Crystal record: Ca3Ag2AsP3 (Cm)

This crystal was modelled from Ca3Zn2As4 (C2/m) by replacing Zn by Hg, then replacing 75% of the As by P in an ordered pattern, then replacing Hg by Ag.

Our DFT code relaxed the cell in r2SCAN, with our DFT code's soft PAW datasets, plane waves to 500 eV, Gaussian smearing of 0.1 eV. A copy was also relaxed with the hybrid HSE06 (our DFT code), PBEsol (our DFT code) and the machine-learned potential PET-OMAD-S.

Computing times, on virtual CPUs of a shared AMD EPYC server
Method | k-points | One run
r2SCAN (our DFT code) | 8×6×8 | 3.6 min on 1 CPU
r2SCAN (VASP) | 8×6×8 | not given
PBEsol (our DFT code) | 8×6×8 | 2.3 min on 1 CPU
LAK (VASP) | 8×6×8 | not given
HSE06 (our DFT code) | 8×6×8 | 3.2 min on 12 CPUs
PET-OMAD-S | n/a | under 1 s on 1 CPU
One run is the wall time to compute the 9-atom cell from scratch, at fixed geometry with those k-points, plus any analysis of its bands, orbitals and charges, which differs between methods.

The formation energy's elemental references include orthorhombic P. HSE06 tends to make a metal's bands too wide and its moments too large, so a GGA is often nearer to measurement. The density of states is a broadened average over interpolated bands, and can be 20% or more from the value at the Fermi level itself.

The crystal is monoclinic, Cm (No. 8), with a = 15.157 Å, b = 4.058 Å, c = 6.841 Å, β = 111.9°. Its sites are Ca 2a (0.0001, 0, 0.992), 2a (0.8532, 0, 0.427), 2a (0.1480, 0, 0.579); Ag 2a (0.6714, 0, 0.974), 2a (0.3245, 0, 0.023); P 2a (0.7968, 0, 0.788), 2a (0.2031, 0, 0.214), 2a (0.5077, 0, 0.673); As 2a (0.4952, 0, 0.329).

Property | Method and value
Formation energy (eV/atom) | r2SCAN gives −0.789, HSE06 gives −0.695, PBEsol gives −0.711, PET-OMAD-S gives −0.706
Volume per atom (Å³) | r2SCAN gives 21.69, HSE06 gives 21.81, PBEsol gives 20.88, PET-OMAD-S gives 20.85
Bulk modulus (GPa) | PET-OMAD-S gives 59
Density of states at E_F (states/eV per atom) | r2SCAN gives 0.44, HSE06 gives 0.34, PBEsol gives 0.43

It has no band gap in r2SCAN. It has none in HSE06 either.

At 0 K, PET-OMAD-S finds no imaginary vibration in a supercell of 36 atoms.